Relaxed structures: Mo4P3As5

One point defect at a time was put into Mo4P3As5: As vacancy (site 5 of 5); P-on-Mo antisite (next to 5 As and 3 P); O interstitial. The perfect cell has 36 atoms. Its lattice was held, and the atoms relaxed.

A neutral As vacancy (site 5 of 5) in Mo4P3As5 (Cm), 36-atom cell, relaxed in r2SCAN:
35
Lattice="4.4349 -4.8952 0.0229 4.4349 4.8952 0.0229 -1.3718 0 13.3211" pbc="T T T"
As 3.283 -3.264 0.228
As 3.283 3.264 0.228
As 3.264 0 0.265
Mo 2.51 -1.678 2.04
Mo 2.51 1.678 2.04
Mo 6.981 0 2.065
As 5.003 -1.546 2.762
As 0.729 0 2.814
As 5.003 1.546 2.762
As 3.12 -3.192 4.132
As 3.12 3.192 4.132
Mo 1.164 -1.69 4.811
Mo 5.754 0 4.806
Mo 1.164 1.69 4.811
P 4.842 -1.583 6.484
P 0.469 0 6.457
P 4.842 1.583 6.484
P 2.59 -1.593 6.826
P 2.59 1.593 6.826
P 7.084 0 6.874
Mo 6.259 -1.626 8.575
Mo 1.825 0 8.573
Mo 6.259 1.626 8.575
As 4.355 -3.266 9.269
As 4.355 0 9.258
As 4.355 3.266 9.269
P 2.411 -1.629 10.595
P 6.843 0 10.607
P 2.411 1.629 10.595
Mo 5.033 -1.63 11.302
Mo 0.598 0 11.28
Mo 5.033 1.63 11.302
As 4.266 -3.258 13.135
As 4.255 0 13.143
As 4.266 3.258 13.135

A neutral As vacancy (site 5 of 5) in Mo4P3As5 (Cm), 36-atom cell, relaxed in PBEsol:
35
Lattice="4.4168 -4.8325 0.0117 4.4168 4.8325 0.0117 -1.3993 0 13.2293" pbc="T T T"
As 3.267 -3.221 0.219
As 3.267 3.221 0.219
As 3.25 0 0.252
Mo 2.485 -1.65 2.022
Mo 6.946 0 2.038
Mo 2.485 1.65 2.022
As 4.966 -1.535 2.714
As 4.966 1.535 2.714
As 0.687 0 2.77
As 3.102 -3.149 4.114
As 3.102 3.149 4.114
Mo 1.152 -1.658 4.77
Mo 5.708 0 4.75
Mo 1.152 1.658 4.77
P 4.819 -1.564 6.433
P 0.454 0 6.417
P 4.819 1.564 6.433
P 2.562 -1.576 6.775
P 7.029 0 6.806
P 2.562 1.576 6.775
Mo 6.216 -1.606 8.506
Mo 1.799 0 8.515
Mo 6.216 1.606 8.506
As 4.305 -3.224 9.175
As 4.304 0 9.165
As 4.305 3.224 9.175
P 2.396 -1.609 10.527
P 6.811 0 10.53
P 2.396 1.609 10.527
Mo 4.988 -1.609 11.203
Mo 0.572 0 11.193
Mo 4.988 1.609 11.203
As 4.213 -3.217 13.027
As 4.205 0 13.035
As 4.213 3.217 13.027

A neutral P-on-Mo antisite (next to 5 As and 3 P) in Mo4P3As5 (Cm), 36-atom cell, relaxed in r2SCAN:
36
Lattice="4.4349 -4.8952 0.0229 4.4349 4.8952 0.0229 -1.3718 0 13.3211" pbc="T T T"
As 3.287 -3.261 0.184
As 3.306 0 0.173
As 3.287 3.261 0.184
Mo 2.509 -1.617 1.984
Mo 6.954 0 2.045
Mo 2.509 1.617 1.984
As 5.054 -1.685 2.687
As 0.631 0 2.661
As 5.054 1.685 2.687
As 3.092 -3.255 4
As 3.092 3.255 4
As 3.145 0 4.06
Mo 1.23 -1.589 4.743
Mo 1.23 1.589 4.743
P 5.485 0 5.461
P 0.429 0 6.487
P 4.827 -1.772 6.562
P 4.827 1.772 6.562
P 2.602 -1.619 6.846
P 2.602 1.619 6.846
P 7.153 0 7.043
Mo 1.839 0 8.546
Mo 6.265 -1.661 8.605
Mo 6.265 1.661 8.605
As 4.352 -3.275 9.3
As 4.364 0 9.26
As 4.352 3.275 9.3
P 2.427 -1.643 10.584
P 2.427 1.643 10.584
P 6.86 0 10.667
Mo 5.054 -1.635 11.298
Mo 0.615 0 11.273
Mo 5.054 1.635 11.298
As 4.256 -3.262 13.11
As 4.271 0 13.12
As 4.256 3.262 13.11

A neutral P-on-Mo antisite (next to 5 As and 3 P) in Mo4P3As5 (Cm), 36-atom cell, relaxed in PBEsol:
36
Lattice="4.4168 -4.8325 0.0117 4.4168 4.8325 0.0117 -1.3993 0 13.2293" pbc="T T T"
As 3.28 -3.222 0.187
As 3.291 0 0.18
As 3.28 3.222 0.187
Mo 2.498 -1.609 1.988
Mo 6.923 0 2.028
Mo 2.498 1.609 1.988
As 0.61 0 2.619
As 5.02 -1.662 2.65
As 5.02 1.662 2.65
As 3.082 -3.238 4.032
As 3.082 3.238 4.032
As 3.108 0 4.066
Mo 1.216 -1.577 4.712
Mo 1.216 1.577 4.712
P 5.338 0 5.289
P 4.78 -1.747 6.497
P 0.439 0 6.458
P 4.78 1.747 6.497
P 2.562 -1.608 6.795
P 2.562 1.608 6.795
P 7.105 0 6.905
Mo 6.217 -1.617 8.511
Mo 1.821 0 8.499
Mo 6.217 1.617 8.511
As 4.303 -3.231 9.195
As 4.313 0 9.161
As 4.303 3.231 9.195
P 2.415 -1.624 10.517
P 2.415 1.624 10.517
P 6.832 0 10.573
Mo 5.016 -1.61 11.194
Mo 0.597 0 11.187
Mo 5.016 1.61 11.194
As 4.218 -3.216 13.007
As 4.228 0 13.014
As 4.218 3.216 13.007

A neutral O interstitial in Mo4P3As5 (Cm), 36-atom cell, relaxed in r2SCAN:
37
Lattice="4.4349 -4.8952 0.0229 4.4349 4.8952 0.0229 -1.3718 0 13.3211" pbc="T T T"
As 3.284 -3.25 0.233
As 3.284 -0.014 0.233
As 3.319 3.263 0.28
Mo 2.503 -1.632 2.069
Mo 6.958 0.011 2.106
Mo 2.523 1.621 2.083
As 0.628 -0.003 2.722
As 5.063 1.634 2.745
As 5.061 -1.632 2.757
As 3.142 -3.26 4.173
As 3.142 -0.004 4.173
As 3.142 3.263 4.161
Mo 1.249 -1.632 4.859
Mo 5.676 0.001 4.874
Mo 1.241 1.631 4.851
P 0.443 -0.003 6.539
P 4.89 -1.632 6.568
P 4.878 1.635 6.562
P 2.623 -1.632 6.894
P 7.066 -0.009 6.914
P 2.632 1.641 6.891
Mo 6.256 -1.632 8.62
Mo 1.819 0.016 8.606
Mo 6.254 1.615 8.629
As 4.364 -3.264 9.275
As 4.364 0.001 9.275
As 4.274 3.263 9.265
P 1.982 -1.632 10.495
P 6.849 0.043 10.691
P 2.414 1.589 10.668
Mo 5.186 -1.632 11.349
Mo 0.46 0.059 11.31
Mo 4.894 1.573 11.333
O 3.201 -1.632 11.424
As 4.296 -3.264 13.236
As 4.296 0.001 13.236
As 4.259 3.263 13.179

A neutral O interstitial in Mo4P3As5 (Cm), 36-atom cell, relaxed in PBEsol:
37
Lattice="4.4168 -4.8325 0.0117 4.4168 4.8325 0.0117 -1.3993 0 13.2293" pbc="T T T"
As 3.267 -3.212 0.222
As 3.267 -0.009 0.222
As 3.309 3.222 0.275
Mo 2.486 -1.611 2.052
Mo 6.922 0.01 2.083
Mo 2.505 1.601 2.071
As 5.019 -1.611 2.701
As 0.606 -0.003 2.683
As 5.022 1.613 2.695
As 3.132 3.222 4.145
As 3.131 -3.217 4.152
As 3.131 -0.005 4.152
Mo 1.233 -1.611 4.818
Mo 5.642 0.001 4.817
Mo 1.225 1.61 4.805
P 4.86 -1.611 6.507
P 0.432 -0.001 6.49
P 4.848 1.611 6.502
P 2.59 -1.611 6.841
P 7.013 -0.01 6.846
P 2.596 1.621 6.834
Mo 6.209 -1.611 8.546
Mo 1.787 0.021 8.547
Mo 6.203 1.59 8.559
As 4.302 -3.214 9.189
As 4.302 -0.007 9.189
As 4.226 3.222 9.163
P 1.954 -1.611 10.422
P 6.814 0.037 10.602
P 2.397 1.574 10.59
Mo 5.142 -1.611 11.245
Mo 0.432 0.066 11.221
Mo 4.849 1.545 11.233
O 3.163 -1.611 11.385
As 4.247 -3.215 13.13
As 4.247 -0.007 13.13
As 4.214 3.222 13.065
